Relaxed structures: TiAgZn6

In TiAgZn6, one Zn atom in 24 (next to 2 Ag, 2 Ti and 8 Zn) was replaced by Li, Al or Au. All runs used one cell of 32 atoms, in which the atoms and the lattice relaxed.

Li substituting for Zn (next to 2 Ag, 2 Ti and 8 Zn) in TiAgZn6 (P4/mmm), 1 in 24, relaxed in r2SCAN:
32
Lattice="0 8.1466 0 -8.1345 0 0 4.0672 4.0733 7.0924" pbc="T T T"
Zn -6.134 2.037 0.029
Zn -2.001 2.037 0.029
Ti -4.067 4.084 0.009
Ti -4.067 8.136 0.009
Zn -4.067 2.037 1.77
Zn -6.121 4.07 1.759
Zn -2.014 4.07 1.759
Zn -4.067 6.11 1.758
Zn 0 6.11 1.758
Zn -6.121 8.15 1.759
Zn -2.014 8.15 1.759
Li 0 2.037 1.858
Zn -6.1 2.037 3.534
Zn -2.034 2.037 3.534
Ag -4.067 4.093 3.546
Ag 0 4.097 3.536
Ag -4.067 8.126 3.546
Ag 0 8.123 3.536
Zn -6.093 6.11 3.559
Zn -2.042 6.11 3.559
Zn -2.016 4.076 5.323
Zn 2.016 4.076 5.323
Zn -2.016 8.144 5.323
Zn 2.016 8.144 5.323
Zn -4.067 10.183 5.284
Zn 0 10.183 5.287
Zn -4.067 6.11 5.374
Zn 0 6.11 5.369
Ti -4.067 8.189 7.059
Zn -2.026 10.183 7.076
Zn 2.026 10.183 7.076
Ti -4.067 12.177 7.059

Li substituting for Zn (next to 2 Ag, 2 Ti and 8 Zn) in TiAgZn6 (P4/mmm), 1 in 24, relaxed in PBEsol:
32
Lattice="0 8.0965 0 -8.0838 0 0 4.0419 4.0482 7.0465" pbc="T T T"
Zn -6.096 2.024 0.029
Zn -1.987 2.024 0.029
Ti -4.042 4.058 0.008
Ti -4.042 8.087 0.008
Zn -6.083 4.042 1.75
Zn -2 4.042 1.75
Zn -4.042 6.072 1.748
Zn 0 6.072 1.748
Zn -6.083 8.102 1.75
Zn -2 8.102 1.75
Zn -4.042 2.024 1.76
Li 0 2.024 1.846
Zn -6.067 2.024 3.51
Zn -2.017 2.024 3.51
Ag -4.042 4.068 3.521
Ag 0 4.069 3.516
Zn -6.056 6.072 3.533
Zn -2.028 6.072 3.533
Ag -4.042 8.077 3.521
Ag 0 8.076 3.516
Zn -2.007 4.052 5.287
Zn 2.007 4.052 5.287
Zn -4.042 6.072 5.336
Zn 0 6.072 5.33
Zn -2.007 8.093 5.287
Zn 2.007 8.093 5.287
Zn -4.042 10.121 5.251
Zn 0 10.121 5.255
Ti -4.042 8.137 7.015
Zn -2.013 10.121 7.032
Zn 2.013 10.121 7.032
Ti -4.042 12.104 7.015

Li substituting for Zn (next to 2 Ag, 2 Ti and 8 Zn) in TiAgZn6 (P4/mmm), 1 in 24, relaxed in HSE06:
32
Lattice="0 8.2606 0 -8.2489 0 0 4.1244 4.1303 7.1421" pbc="T T T"
Zn -6.23 2.065 0.034
Zn -2.019 2.065 0.034
Ti -4.124 4.141 0.009
Ti -4.124 8.249 0.009
Zn -4.124 2.065 1.764
Zn -6.208 4.133 1.751
Zn -2.041 4.133 1.751
Zn -4.124 6.195 1.755
Zn 0 6.195 1.767
Zn -6.208 8.258 1.751
Zn -2.041 8.258 1.751
Li 0 2.065 1.867
Zn -6.193 2.065 3.546
Zn -2.056 2.065 3.546
Ag -4.124 4.148 3.565
Ag 0 4.151 3.565
Zn -2.07 6.195 3.588
Zn 2.07 6.195 3.588
Ag -4.124 8.243 3.565
Ag 0 8.24 3.565
Zn -4.124 10.326 5.325
Zn 0 10.326 5.343
Zn -2.049 4.13 5.38
Zn 2.049 4.13 5.38
Zn -4.124 6.195 5.419
Zn 0 6.195 5.424
Zn -2.049 8.26 5.38
Zn 2.049 8.26 5.38
Ti -4.124 8.304 7.11
Zn -2.059 10.326 7.126
Zn 2.059 10.326 7.126
Ti -4.124 12.347 7.11

Al substituting for Zn (next to 2 Ag, 2 Ti and 8 Zn) in TiAgZn6 (P4/mmm), 1 in 24, relaxed in r2SCAN:
32
Lattice="0 8.1765 0 -8.1769 0 0 4.0885 4.0882 7.0628" pbc="T T T"
Ti 0 0.011 0.001
Ti 0 4.078 0.001
Zn -4.088 2.044 1.748
Zn -4.088 6.132 1.748
Zn 0 6.132 1.742
Al 0 2.044 1.793
Zn -6.127 4.077 1.751
Zn -2.05 4.077 1.751
Zn -6.127 8.188 1.751
Zn -2.05 8.188 1.751
Ag -4.088 4.093 3.532
Ag 0 4.1 3.529
Zn -6.132 6.132 3.519
Zn -2.045 6.132 3.519
Ag -4.088 8.172 3.532
Ag 0 8.165 3.529
Zn -6.083 10.221 3.57
Zn -2.094 10.221 3.57
Zn -2.042 4.096 5.309
Zn 2.042 4.096 5.309
Zn -4.088 6.132 5.3
Zn 0 6.132 5.308
Zn -2.042 8.169 5.309
Zn 2.042 8.169 5.309
Zn -4.088 10.221 5.329
Zn 0 10.221 5.299
Zn -2.036 6.132 7.047
Zn 2.036 6.132 7.047
Ti 0 4.086 7.056
Ti 0 8.179 7.056
Zn -2.04 10.221 7.06
Zn 2.04 10.221 7.06

Al substituting for Zn (next to 2 Ag, 2 Ti and 8 Zn) in TiAgZn6 (P4/mmm), 1 in 24, relaxed in PBEsol:
32
Lattice="0 8.1268 0 -8.1232 0 0 4.0616 4.0634 7.0267" pbc="T T T"
Ti 0 0.009 0
Ti 0 4.054 0
Zn -4.062 2.032 1.742
Zn -6.085 4.054 1.745
Zn -2.038 4.054 1.745
Zn -4.062 6.095 1.742
Zn 0 6.095 1.737
Zn -6.085 8.136 1.745
Zn -2.038 8.136 1.745
Al 0 2.032 1.786
Ag -4.062 4.068 3.515
Ag 0 4.074 3.51
Zn -6.091 6.095 3.502
Zn -2.032 6.095 3.502
Ag -4.062 8.122 3.515
Ag 0 8.116 3.51
Zn -6.041 10.158 3.553
Zn -2.082 10.158 3.553
Zn -2.028 4.071 5.278
Zn 2.028 4.071 5.278
Zn -4.062 6.095 5.272
Zn 0 6.095 5.277
Zn -2.028 8.119 5.278
Zn 2.028 8.119 5.278
Zn -4.062 10.158 5.3
Zn 0 10.158 5.268
Ti 0 4.061 7.02
Zn -2.021 6.095 7.009
Zn 2.021 6.095 7.009
Ti 0 8.129 7.02
Zn -2.026 10.158 7.024
Zn 2.026 10.158 7.024

Al substituting for Zn (next to 2 Ag, 2 Ti and 8 Zn) in TiAgZn6 (P4/mmm), 1 in 24, relaxed in HSE06:
32
Lattice="0 8.2865 0 -8.3021 0 0 4.151 4.1433 7.1002" pbc="T T T"
Ti 0 0.019 0.008
Ti 0 4.124 0.008
Zn -6.222 6.215 0.003
Zn -2.08 6.215 0.003
Zn -4.151 2.072 1.74
Zn -6.217 4.132 1.743
Zn -2.085 4.132 1.743
Zn -4.151 6.215 1.745
Zn 0 6.215 1.74
Zn -6.217 8.298 1.743
Zn -2.085 8.298 1.743
Al 0 2.072 1.772
Ag 0 4.142 3.542
Zn -6.225 6.215 3.537
Zn -2.077 6.215 3.537
Ag 0 8.288 3.542
Ag -4.151 4.14 3.553
Ag -4.151 8.29 3.553
Zn -6.177 10.358 3.589
Zn -2.125 10.358 3.589
Zn -4.151 6.215 5.335
Zn 0 6.215 5.343
Zn 0 10.358 5.349
Zn -2.072 4.149 5.354
Zn 2.072 4.149 5.354
Zn -2.072 8.281 5.354
Zn 2.072 8.281 5.354
Zn -4.151 10.358 5.384
Ti 0 4.143 7.092
Zn -2.065 6.215 7.079
Zn 2.065 6.215 7.079
Ti 0 8.287 7.092

Au substituting for Zn (next to 2 Ag, 2 Ti and 8 Zn) in TiAgZn6 (P4/mmm), 1 in 24, relaxed in r2SCAN:
32
Lattice="0 8.1462 0 -8.1289 0 0 4.0645 4.0731 7.1646" pbc="T T T"
Ti -4.064 4.085 0.008
Zn -6.103 6.11 0.001
Zn -2.025 6.11 0.001
Ti -4.064 8.134 0.008
Au 0 2.037 1.746
Zn -4.064 2.037 1.766
Zn -6.113 4.087 1.783
Zn -2.016 4.087 1.783
Zn -4.064 6.11 1.78
Zn 0 6.11 1.788
Zn -6.113 8.132 1.783
Zn -2.016 8.132 1.783
Zn -1.989 2.037 3.556
Zn 1.989 2.037 3.556
Ag -4.064 4.07 3.559
Zn -2.04 6.11 3.603
Zn 2.04 6.11 3.603
Ag -4.064 8.149 3.559
Ag 0 4.147 3.661
Ag 0 8.073 3.661
Zn -4.064 10.183 5.335
Zn -2.05 4.052 5.387
Zn 2.05 4.052 5.387
Zn -4.064 6.11 5.378
Zn 0 6.11 5.431
Zn -2.05 8.167 5.387
Zn 2.05 8.167 5.387
Zn 0 10.183 5.394
Zn -2.012 6.11 7.134
Zn 2.012 6.11 7.134
Ti -4.064 8.182 7.145
Ti -4.064 12.183 7.145

Au substituting for Zn (next to 2 Ag, 2 Ti and 8 Zn) in TiAgZn6 (P4/mmm), 1 in 24, relaxed in PBEsol:
32
Lattice="0 8.0894 0 -8.0788 0 0 4.0394 4.0447 7.1247" pbc="T T T"
Ti -4.039 4.058 0.007
Zn -6.063 6.067 0.002
Zn -2.016 6.067 0.002
Ti -4.039 8.076 0.007
Au 0 2.022 1.739
Zn -4.039 2.022 1.759
Zn -6.077 4.055 1.775
Zn -2.001 4.055 1.775
Zn -4.039 6.067 1.773
Zn 0 6.067 1.778
Zn -6.077 8.08 1.775
Zn -2.001 8.08 1.775
Zn -1.984 2.022 3.54
Zn 1.984 2.022 3.54
Ag -4.039 4.045 3.542
Ag -4.039 8.089 3.542
Ag 0 4.115 3.639
Zn -2.027 6.067 3.578
Zn 2.027 6.067 3.578
Ag 0 8.019 3.639
Zn -4.039 6.067 5.348
Zn -4.039 10.112 5.304
Zn -2.036 4.025 5.356
Zn 2.036 4.025 5.356
Zn 0 6.067 5.399
Zn -2.036 8.109 5.356
Zn 2.036 8.109 5.356
Zn 0 10.112 5.357
Zn -2.002 6.067 7.096
Zn 2.002 6.067 7.096
Ti -4.039 8.126 7.104
Ti -4.039 12.097 7.104

Au substituting for Zn (next to 2 Ag, 2 Ti and 8 Zn) in TiAgZn6 (P4/mmm), 1 in 24, relaxed in HSE06:
32
Lattice="0 8.2548 0 -8.2418 0 0 4.1209 4.1274 7.2078" pbc="T T T"
Ti -4.121 4.138 0.007
Zn -6.19 6.191 0.003
Zn -2.052 6.191 0.003
Ti -4.121 8.244 0.007
Au 0 2.064 1.741
Zn -4.121 2.064 1.762
Zn -6.2 4.135 1.778
Zn -2.042 4.135 1.778
Zn -4.121 6.191 1.774
Zn 0 6.191 1.789
Zn -6.2 8.247 1.778
Zn -2.042 8.247 1.778
Zn -2 2.064 3.567
Zn 2 2.064 3.567
Ag -4.121 4.125 3.579
Zn -2.066 6.191 3.624
Zn 2.066 6.191 3.624
Ag -4.121 8.258 3.579
Ag 0 4.193 3.682
Ag 0 8.189 3.682
Zn -2.08 4.107 5.436
Zn 2.08 4.107 5.436
Zn -4.121 6.191 5.423
Zn -2.08 8.276 5.436
Zn 2.08 8.276 5.436
Zn -4.121 10.319 5.378
Zn 0 6.191 5.473
Zn 0 10.319 5.45
Zn -2.043 6.191 7.185
Zn 2.043 6.191 7.185
Ti -4.121 8.288 7.193
Ti -4.121 12.349 7.193
